TaNbS5 (Amm2)

TaNbS5 was derived from TaNbO5 (Pm; itself made from Ta2O5 by substitution) by replacing O by S.

How was it computed?
PBEsol: plane-wave DFT (VASP), gave the structure
SevenNet-l3i5: machine-learned potential, relaxed for itself

Computing times, on virtual CPUs of a shared server
Method | k-points | One run
PBEsol (VASP) | 9×9×5 | 4.3 min on 2 CPUs
SevenNet-l3i5 | n/a | under 1 s on 1 CPU
One run is the wall time to compute the 7-atom cell from scratch, at fixed geometry with those k-points, plus any analysis of its bands, orbitals and charges, which differs between methods.

A machine-learned potential finds that this structure, once disturbed, distorts and gains at least 106 meV per atom. The density of states is a broadened average over interpolated bands, and can be 20% or more from the value at the Fermi level itself. The formation energy's elemental references include the S8 molecule.

Where are the atoms?
The crystal is orthorhombic (Amm2). Its primitive cell in POSCAR format:
TaNbS5
1.0
4.8568 0 -0.0396
0 4.7251 0
-2.3692 0 7.2862
S Nb Ta
5 1 1
Direct
0.6641 0.5 0.8283
0.3354 0.5 0.1707
0.1672 0 0.8343
0.8342 0 0.1684
0.4998 0 0.4997
0.6605 0 0.8211
0.3388 0 0.1776

What is known of its stability?
At 0 K, SevenNet-l3i5 finds it unstable, with imaginary vibration at the zone centre (down to 128i cm⁻¹).

What does the calculation predict?
Property | Method and value
Formation energy (eV/atom) | PBEsol gives −0.640, SevenNet-l3i5 gives −0.642
Volume per atom (Å³) | PBEsol gives 23.82, SevenNet-l3i5 gives 25.34
Density of states at E_F (states/eV per atom) | PBEsol gives 0.56

It has no band gap in PBEsol, and the states at the Fermi level are mainly S p.